Relaxed structures: CoCuGaAs

Films of CoCuGaAs with (010) faces were cut to different thicknesses. Each has the bulk's composition, and bare surfaces. Indices refer to the conventional cell of the ordered crystal (Pmn21). The in-plane lattice was held at the bulk's, and all atoms relaxed.

The (010) surface of CoCuGaAs (Pmn21), 5.8 Å film, relaxed in PBE:
8
Lattice="5.896 0 0 0 3.36 0 0 0 18.33" pbc="T T F"
Ga 0.326 1.68 6.59
Cu 1.986 0 7.712
Co 4.063 1.68 7.999
As 5.418 0 8.678
As 2.47 1.68 9.652
Co 1.115 0 10.331
Cu 4.934 1.68 10.618
Ga 3.274 0 11.74

The (010) surface of CoCuGaAs (Pmn21), 11.5 Å film, relaxed in PBE:
16
Lattice="5.896 0 0 0 3.36 0 0 0 24.0891" pbc="T T F"
Ga 0.357 1.68 6.539
Cu 1.995 0 7.759
Co 4.066 1.68 8.004
As 5.455 0 8.648
As 2.443 1.68 9.651
Co 1.034 0 10.466
Cu 4.798 1.68 10.517
Ga 3.437 0 11.795
Ga 0.489 1.68 12.294
Cu 1.85 0 13.572
Co 3.982 1.68 13.623
As 5.391 0 14.438
As 2.507 1.68 15.442
Co 1.118 0 16.085
Cu 4.943 1.68 16.331
Ga 3.305 0 17.55

The (010) surface of CoCuGaAs (Pmn21), 17.3 Å film, relaxed in PBE:
24
Lattice="5.896 0 0 0 3.36 0 0 0 29.8482" pbc="T T F"
Ga 0.365 1.68 6.539
Cu 2 0 7.768
Co 4.075 1.68 7.995
As 5.456 0 8.64
As 2.454 1.68 9.653
Co 1.036 0 10.467
Cu 4.801 1.68 10.512
Ga 3.454 0 11.82
Ga 0.502 1.68 12.279
Cu 1.848 0 13.601
Co 3.984 1.68 13.668
As 5.398 0 14.411
As 2.45 1.68 15.438
Co 1.036 0 16.18
Cu 4.796 1.68 16.247
Ga 3.45 0 17.569
Ga 0.506 1.68 18.029
Cu 1.853 0 19.336
Co 3.984 1.68 19.381
As 5.402 0 20.195
As 2.508 1.68 21.209
Co 1.127 0 21.853
Cu 4.948 1.68 22.08
Ga 3.313 0 23.31
